Relaxed structures: PbTiO3

In PbTiO3, one Ti atom in 8 was replaced by V or Sb. All runs used one cell of 40 atoms, in which the atoms and the lattice relaxed.

PbTiO3 (P4mm), relaxed in r2SCAN (our DFT code):
{"group": "P4mm", "cell": {"a": 3.842, "c": 4.487}, "sites": [["O", "1b", 0.5, 0.5, 0.8657], ["O", "2c", 0, 0.5, 0.3747], ["Pb", "1a", 0, 0, 0.0262], ["Ti", "1b", 0.5, 0.5, 0.4776]]}

PbTiO3 (P4mm), relaxed in GAM (VASP) (doubtful: it relaxed to a cell whose proportions differ from the given one's by over 8%):
{"group": "P4mm", "cell": {"a": 3.854, "c": 4.986}, "sites": [["O", "1b", 0.5, 0.5, 0.8319], ["O", "2c", 0, 0.5, 0.3712], ["Pb", "1a", 0, 0, 0.0574], ["Ti", "1b", 0.5, 0.5, 0.487]]}

PbTiO3 (P4mm), relaxed in r2SCAN+rVV10 (our DFT code):
{"group": "P4mm", "cell": {"a": 3.875, "c": 4.215}, "sites": [["O", "1b", 0.5, 0.5, 0.885], ["O", "2c", 0, 0.5, 0.3809], ["Pb", "1a", 0, 0, 0.0054], ["Ti", "1b", 0.5, 0.5, 0.4665]]}

V substituting for Ti in PbTiO3 (P4mm), 1 in 8, spin-polarized, relaxed in r2SCAN (our DFT code):
{"group": "I4mm", "cell": {"a": 10.841, "c": 9.044}, "sites": [["O", "2a", 0, 0, 0.0682], ["O", "2a", 0, 0, 0.5747], ["O", "4b", 0, 0.5, 0.0677], ["O", "8c", 0.124, 0.124, 0.8131], ["O", "8c", 0.125, 0.125, 0.3139], ["O", "8c", 0.2499, 0.2499, 0.0686], ["O", "16e", 0.1248, 0.375, 0.3131], ["Pb", "8d", 0, 0.248, 0.985], ["Pb", "8d", 0, 0.2529, 0.4846], ["Ti", "2a", 0, 0, 0.2603], ["Ti", "4b", 0, 0.5, 0.2601], ["Ti", "8c", 0.2492, 0.2492, 0.7608], ["V", "2a", 0, 0, 0.7576]]}

V substituting for Ti in PbTiO3 (P4mm), 1 in 8, spin-polarized, relaxed in PBEsol (our DFT code):
{"group": "I4mm", "cell": {"a": 10.882, "c": 8.612}, "sites": [["O", "2a", 0, 0, 0.3195], ["O", "2a", 0, 0, 0.8088], ["O", "4b", 0, 0.5, 0.3101], ["O", "8c", 0.1236, 0.1236, 0.56], ["O", "8c", 0.1248, 0.1248, 0.0618], ["O", "8c", 0.2496, 0.2496, 0.8108], ["O", "16e", 0.1248, 0.375, 0.061], ["Pb", "8d", 0, 0.249, 0.7435], ["Pb", "8d", 0, 0.2524, 0.2425], ["Ti", "2a", 0, 0, 0.0124], ["Ti", "4b", 0, 0.5, 0.0145], ["Ti", "8c", 0.2489, 0.2489, 0.5149], ["V", "2a", 0, 0, 0.5128]]}

V substituting for Ti in PbTiO3 (P4mm), 1 in 8, spin-polarized, relaxed in GAM (VASP) (doubtful: it relaxed to a cell whose proportions differ from the given one's by over 8%):
{"group": "I4mm", "cell": {"a": 10.896, "c": 10.006}, "sites": [["O", "2a", 0, 0, 0.0841], ["O", "2a", 0, 0, 0.591], ["O", "4b", 0, 0.5, 0.084], ["O", "8c", 0.1242, 0.1242, 0.8158], ["O", "8c", 0.1251, 0.1251, 0.3142], ["O", "8c", 0.2491, 0.2491, 0.5849], ["O", "16e", 0.1248, 0.3751, 0.3144], ["Pb", "8d", 0, 0.2487, 0.9706], ["Pb", "8d", 0, 0.2523, 0.4689], ["Ti", "2a", 0, 0, 0.2559], ["Ti", "4b", 0, 0.5, 0.2558], ["Ti", "8c", 0.2491, 0.2491, 0.7565], ["V", "2a", 0, 0, 0.7556]]}

V substituting for Ti in PbTiO3 (P4mm), 1 in 8, spin-polarized, relaxed in r2SCAN+rVV10 (our DFT code):
{"group": "I4mm", "cell": {"a": 10.934, "c": 8.489}, "sites": [["O", "2a", 0, 0, 0.3067], ["O", "2a", 0, 0, 0.8168], ["O", "4b", 0, 0.5, 0.3081], ["O", "8c", 0.1243, 0.1243, 0.0603], ["O", "8c", 0.1247, 0.1247, 0.5612], ["O", "8c", 0.2498, 0.2498, 0.3088], ["O", "16e", 0.1247, 0.3749, 0.5602], ["Pb", "8d", 0, 0.2486, 0.245], ["Pb", "8d", 0, 0.2525, 0.7449], ["Ti", "2a", 0, 0, 0.5135], ["Ti", "4b", 0, 0.5, 0.0156], ["Ti", "8c", 0.2491, 0.2491, 0.0161], ["V", "2a", 0, 0, 0.0133]]}

V substituting for Ti in PbTiO3 (P4mm), 1 in 8, spin-polarized, relaxed in HSE06 (our DFT code):
{"group": "I4mm", "cell": {"a": 10.752, "c": 9.44}, "sites": [["O", "2a", 0, 0, 0.0761], ["O", "2a", 0, 0, 0.5832], ["O", "4b", 0, 0.5, 0.0757], ["O", "8c", 0.1242, 0.1242, 0.8152], ["O", "8c", 0.125, 0.125, 0.3144], ["O", "8c", 0.2496, 0.2496, 0.5766], ["O", "16e", 0.1248, 0.3751, 0.314], ["Pb", "8d", 0, 0.248, 0.9775], ["Pb", "8d", 0, 0.2528, 0.4766], ["Ti", "2a", 0, 0, 0.2577], ["Ti", "4b", 0, 0.5, 0.2573], ["Ti", "8c", 0.2493, 0.2493, 0.758], ["V", "2a", 0, 0, 0.7563]]}

Sb substituting for Ti in PbTiO3 (P4mm), 1 in 8, spin-polarized, relaxed in r2SCAN (our DFT code):
{"group": "I4mm", "cell": {"a": 11.077, "c": 8.379}, "sites": [["O", "2a", 0, 0, 0.4423], ["O", "2a", 0, 0, 0.9575], ["O", "4b", 0, 0.5, 0.4437], ["O", "8c", 0.1243, 0.1243, 0.6974], ["O", "8c", 0.1252, 0.1252, 0.1849], ["O", "8c", 0.248, 0.248, 0.4433], ["O", "16e", 0.1249, 0.3747, 0.6906], ["Pb", "8d", 0, 0.2463, 0.505], ["Pb", "8d", 0, 0.2614, 0.9991], ["Sb", "2a", 0, 0, 0.2116], ["Ti", "2a", 0, 0, 0.7413], ["Ti", "4b", 0, 0.5, 0.231], ["Ti", "8c", 0.2478, 0.2478, 0.7323]]}

Sb substituting for Ti in PbTiO3 (P4mm), 1 in 8, spin-polarized, relaxed in PBEsol (our DFT code):
{"group": "I4mm", "cell": {"a": 11.087, "c": 8.148}, "sites": [["O", "2a", 0, 0, 0.4514], ["O", "2a", 0, 0, 0.9554], ["O", "4b", 0, 0.5, 0.4491], ["O", "8c", 0.1247, 0.1247, 0.6988], ["O", "8c", 0.1255, 0.1255, 0.1879], ["O", "8c", 0.2484, 0.2484, 0.4485], ["O", "16e", 0.1247, 0.3747, 0.6936], ["Pb", "8d", 0, 0.2491, 0.4987], ["Pb", "8d", 0, 0.2598, 0.9931], ["Sb", "2a", 0, 0, 0.2121], ["Ti", "2a", 0, 0, 0.731], ["Ti", "4b", 0, 0.5, 0.2276], ["Ti", "8c", 0.2472, 0.2472, 0.729]]}

Sb substituting for Ti in PbTiO3 (P4mm), 1 in 8, spin-polarized, relaxed in r2SCAN+rVV10 (our DFT code):
{"group": "I4mm", "cell": {"a": 11.102, "c": 8.129}, "sites": [["O", "2a", 0, 0, 0.2937], ["O", "2a", 0, 0, 0.7988], ["O", "4b", 0, 0.5, 0.3008], ["O", "8c", 0.1248, 0.1248, 0.5519], ["O", "8c", 0.1249, 0.1249, 0.06], ["O", "8c", 0.2489, 0.2489, 0.8012], ["O", "16e", 0.1248, 0.3748, 0.5566], ["Pb", "8d", 0, 0.2489, 0.7521], ["Pb", "8d", 0, 0.2594, 0.2569], ["Sb", "2a", 0, 0, 0.0377], ["Ti", "2a", 0, 0, 0.5199], ["Ti", "4b", 0, 0.5, 0.0228], ["Ti", "8c", 0.2474, 0.2474, 0.5214]]}

Sb substituting for Ti in PbTiO3 (P4mm), 1 in 8, spin-polarized, relaxed in HSE06 (our DFT code) (doubtful):
{"group": "I4mm", "cell": {"a": 10.921, "c": 8.966}, "sites": [["O", "2a", 0, 0, 0.0289], ["O", "2a", 0, 0, 0.5782], ["O", "4b", 0, 0.5, 0.0698], ["O", "8c", 0.1267, 0.1267, 0.3071], ["O", "8c", 0.1269, 0.1269, 0.8202], ["O", "8c", 0.248, 0.248, 0.5698], ["O", "16e", 0.1242, 0.3751, 0.8133], ["Pb", "8d", 0, 0.2409, 0.4817], ["Pb", "8d", 0, 0.2629, 0.9902], ["Sb", "2a", 0, 0, 0.7917], ["Ti", "2a", 0, 0, 0.2335], ["Ti", "4b", 0, 0.5, 0.2624], ["Ti", "8c", 0.2483, 0.2483, 0.2615]]}
